Relaxed structures: YbRu2P2

One point defect at a time was put into YbRu2P2: P vacancy; Ru-on-P antisite; Ru-on-Yb antisite. The perfect cell has 25 atoms. Its lattice was held, and the atoms relaxed.

A neutral P vacancy in YbRu2P2 (I4/mmm), 25-atom cell, relaxed in r2SCAN:
{"group": "I4", "cell": {"a": 9.008, "c": 9.592}, "sites": [["P", "2a", 0, 0, 0.4323], ["P", "8c", 0.0997, 0.7003, 0.932], ["P", "8c", 0.1048, 0.6974, 0.6699], ["Ru", "4b", 0, 0.5, 0.0508], ["Ru", "8c", 0.0974, 0.2013, 0.5553], ["Ru", "8c", 0.1028, 0.2035, 0.0411], ["Yb", "2a", 0, 0, 0.8024], ["Yb", "8c", 0.0972, 0.7088, 0.2991]]}

A neutral P vacancy in YbRu2P2 (I4/mmm), 25-atom cell, relaxed in PBEsol:
{"group": "I4", "cell": {"a": 8.958, "c": 9.484}, "sites": [["P", "2a", 0, 0, 0.4279], ["P", "8c", 0.1, 0.7002, 0.9295], ["P", "8c", 0.1048, 0.6974, 0.6722], ["Ru", "4b", 0, 0.5, 0.0504], ["Ru", "8c", 0.0975, 0.2011, 0.5548], ["Ru", "8c", 0.1015, 0.2014, 0.0428], ["Yb", "2a", 0, 0, 0.8019], ["Yb", "8c", 0.0981, 0.7077, 0.2997]]}

A neutral Ru-on-P antisite in YbRu2P2 (I4/mmm), 25-atom cell, relaxed in r2SCAN:
{"group": "I4", "cell": {"a": 9.008, "c": 9.592}, "sites": [["P", "2a", 0, 0, 0.4333], ["P", "8c", 0.1014, 0.6995, 0.9272], ["P", "8c", 0.1021, 0.6973, 0.6697], ["Ru", "2a", 0, 0, 0.2057], ["Ru", "4b", 0, 0.5, 0.0473], ["Ru", "8c", 0.099, 0.2011, 0.555], ["Ru", "8c", 0.1014, 0.2025, 0.0421], ["Yb", "2a", 0, 0, 0.8017], ["Yb", "8c", 0.0985, 0.7014, 0.2973]]}

A neutral Ru-on-P antisite in YbRu2P2 (I4/mmm), 25-atom cell, relaxed in PBEsol:
{"group": "I4", "cell": {"a": 8.958, "c": 9.484}, "sites": [["P", "2a", 0, 0, 0.434], ["P", "8c", 0.1016, 0.6989, 0.9246], ["P", "8c", 0.1023, 0.6969, 0.6722], ["Ru", "2a", 0, 0, 0.2043], ["Ru", "4b", 0, 0.5, 0.0472], ["Ru", "8c", 0.0994, 0.2013, 0.5552], ["Ru", "8c", 0.1009, 0.202, 0.042], ["Yb", "2a", 0, 0, 0.8014], ["Yb", "8c", 0.0983, 0.7017, 0.2975]]}

A neutral Ru-on-Yb antisite in YbRu2P2 (I4/mmm), 25-atom cell, relaxed in r2SCAN:
25
Lattice="-2.0143 -6.0428 -4.796 -6.0428 2.0143 -4.796 6.0428 -2.0143 -4.796" pbc="T T T"
Ru -2.062 -4.011 -12.003
Ru -0.048 -5.984 -11.879
P -2.088 -5.991 -10.799
Yb -4.137 -4.038 -9.594
Yb -0.012 -3.888 -9.594
P -2.088 -5.991 -8.388
P 1.995 -5.988 -8.405
P -6.108 -2.021 -8.39
P -2.031 -2.023 -8.377
P 2.002 -1.986 -8.166
Ru -0.048 -5.984 -7.309
Ru -2.032 0.031 -7.268
Ru -2.062 -4.011 -7.184
Ru 1.973 -4.011 -7.15
Ru -4.07 -1.997 -7.241
Ru -0.061 -1.979 -7.118
P -4.041 0.028 -6.226
P -4.047 -3.974 -5.986
P -0.065 -4.035 -6.001
P 4.012 -4.037 -6.014
Yb -2.066 -2.011 -4.798
Yb 1.972 -2.001 -4.798
Ru -5.17 1.26 -4.798
Ru -0.061 -1.979 -2.477
Ru -2.032 0.031 -2.327

A neutral Ru-on-Yb antisite in YbRu2P2 (I4/mmm), 25-atom cell, relaxed in PBEsol:
25
Lattice="-2.003 -6.0091 -4.7421 -6.0091 2.003 -4.7421 6.0091 -2.003 -4.7421" pbc="T T T"
Ru -2.046 -3.993 -11.876
Ru -0.046 -5.957 -11.758
P -2.072 -5.964 -10.668
Yb -4.1 -4.013 -9.486
Yb -0.015 -3.884 -9.486
P -2.072 -5.964 -8.304
P 1.983 -5.96 -8.319
P -6.064 -2.011 -8.311
P -2.017 -2.012 -8.299
P 1.993 -1.979 -8.143
Ru -0.046 -5.957 -7.213
Ru -4.042 -1.984 -7.151
Ru -2.021 0.027 -7.184
Ru -2.046 -3.993 -7.096
Ru 1.967 -3.987 -7.078
Ru -0.053 -1.969 -7.05
P -4.016 0.024 -6.086
P -4.026 -3.957 -5.911
P -0.055 -4.014 -5.919
P 3.993 -4.015 -5.93
Yb -2.054 -1.986 -4.744
Yb 1.957 -1.993 -4.744
Ru -5.223 1.321 -4.744
Ru -0.053 -1.969 -2.437
Ru -2.021 0.027 -2.304
